Relaxed structures: In4Pb

In In4Pb, every In atom was replaced by Mg, Al or Sn. Each began in the structure of In4Pb, and the atoms and the lattice relaxed within its symmetry.

In4Pb (P-3m1), relaxed in PBEsol (VASP):
{"group": "P-3m1", "cell": {"a": 3.377, "c": 13.501}, "sites": [["In", "2d", "1/3", "2/3", 0.2073], ["In", "2d", "1/3", "2/3", 0.5969], ["Pb", "1a", 0, 0, 0]]}

In4Pb (P-3m1), relaxed in PBEsol+D3 (GPAW):
{"group": "P-3m1", "cell": {"a": 3.337, "c": 13.316}, "sites": [["In", "2d", "1/3", "2/3", 0.2075], ["In", "2d", "1/3", "2/3", 0.597], ["Pb", "1a", 0, 0, 0]]}

In4Pb (P-3m1), relaxed in WC (SIESTA):
{"group": "P-3m1", "cell": {"a": 3.403, "c": 13.545}, "sites": [["In", "2d", "1/3", "2/3", 0.2081], ["In", "2d", "1/3", "2/3", 0.5964], ["Pb", "1a", 0, 0, 0]]}

Mg4Pb (P-3m1), relaxed in PBEsol+D3 (GPAW):
{"group": "P-3m1", "cell": {"a": 3.284, "c": 12.474}, "sites": [["Mg", "2d", "1/3", "2/3", 0.2037], ["Mg", "2d", "1/3", "2/3", 0.5988], ["Pb", "1a", 0, 0, 0]]}

Mg4Pb (P-3m1), relaxed in r2SCAN (VASP):
{"group": "P-3m1", "cell": {"a": 3.326, "c": 12.622}, "sites": [["Mg", "2d", "1/3", "2/3", 0.2036], ["Mg", "2d", "1/3", "2/3", 0.5986], ["Pb", "1a", 0, 0, 0]]}

Mg4Pb (P-3m1), relaxed in r2SCAN-L (VASP):
{"group": "P-3m1", "cell": {"a": 3.317, "c": 12.591}, "sites": [["Mg", "2d", "1/3", "2/3", 0.206], ["Mg", "2d", "1/3", "2/3", 0.5981], ["Pb", "1a", 0, 0, 0]]}

Al4Pb (P-3m1), unstable to distortion according to a learned potential, relaxed in PBEsol+D3 (GPAW):
{"group": "P-3m1", "cell": {"a": 3.058, "c": 12.004}, "sites": [["Al", "2d", "1/3", "2/3", 0.2264], ["Al", "2d", "1/3", "2/3", 0.5913], ["Pb", "1a", 0, 0, 0]]}

Al4Pb (P-3m1), unstable to distortion according to a learned potential, relaxed in r2SCAN (VASP):
{"group": "P-3m1", "cell": {"a": 3.072, "c": 12.163}, "sites": [["Al", "2d", "1/3", "2/3", 0.2311], ["Al", "2d", "1/3", "2/3", 0.5898], ["Pb", "1a", 0, 0, 0]]}

Al4Pb (P-3m1), unstable to distortion according to a learned potential, relaxed in r2SCAN-L (VASP):
{"group": "P-3m1", "cell": {"a": 3.083, "c": 12.131}, "sites": [["Al", "2d", "1/3", "2/3", 0.2333], ["Al", "2d", "1/3", "2/3", 0.5891], ["Pb", "1a", 0, 0, 0]]}

Sn4Pb (P-3m1), relaxed in PBEsol+D3 (GPAW):
{"group": "P-3m1", "cell": {"a": 3.374, "c": 13.431}, "sites": [["Pb", "1a", 0, 0, 0], ["Sn", "2d", "1/3", "2/3", 0.2073], ["Sn", "2d", "1/3", "2/3", 0.5994]]}

Sn4Pb (P-3m1), relaxed in r2SCAN (VASP):
{"group": "P-3m1", "cell": {"a": 3.445, "c": 13.69}, "sites": [["Pb", "1a", 0, 0, 0], ["Sn", "2d", "1/3", "2/3", 0.2089], ["Sn", "2d", "1/3", "2/3", 0.6014]]}

Sn4Pb (P-3m1), relaxed in r2SCAN-L (VASP):
{"group": "P-3m1", "cell": {"a": 3.46, "c": 13.753}, "sites": [["Pb", "1a", 0, 0, 0], ["Sn", "2d", "1/3", "2/3", 0.2095], ["Sn", "2d", "1/3", "2/3", 0.6011]]}

Sn4Pb (P-3m1), relaxed in WC (SIESTA):
{"group": "P-3m1", "cell": {"a": 3.442, "c": 13.679}, "sites": [["Pb", "1a", 0, 0, 0], ["Sn", "2d", "1/3", "2/3", 0.2071], ["Sn", "2d", "1/3", "2/3", 0.5997]]}

Sn4Pb (P-3m1), held on the lattice of In4Pb, relaxed in PBEsol (VASP):
{"group": "P-3m1", "cell": {"a": 3.377, "c": 13.497}, "sites": [["Pb", "1a", 0, 0, 0], ["Sn", "2d", "1/3", "2/3", 0.2074], ["Sn", "2d", "1/3", "2/3", 0.5994]]}

Sn4Pb (P-3m1), held on the lattice of In4Pb, relaxed in PBEsol+D3 (GPAW):
{"group": "P-3m1", "cell": {"a": 3.337, "c": 13.314}, "sites": [["Pb", "1a", 0, 0, 0], ["Sn", "2d", "1/3", "2/3", 0.207], ["Sn", "2d", "1/3", "2/3", 0.5993]]}

Sn4Pb (P-3m1), held on the lattice of In4Pb, relaxed in r2SCAN (VASP):
{"group": "P-3m1", "cell": {"a": 3.418, "c": 13.607}, "sites": [["Pb", "1a", 0, 0, 0], ["Sn", "2d", "1/3", "2/3", 0.2086], ["Sn", "2d", "1/3", "2/3", 0.6007]]}

Sn4Pb (P-3m1), held on the lattice of In4Pb, relaxed in r2SCAN-L (VASP):
{"group": "P-3m1", "cell": {"a": 3.436, "c": 13.731}, "sites": [["Pb", "1a", 0, 0, 0], ["Sn", "2d", "1/3", "2/3", 0.2088], ["Sn", "2d", "1/3", "2/3", 0.6008]]}
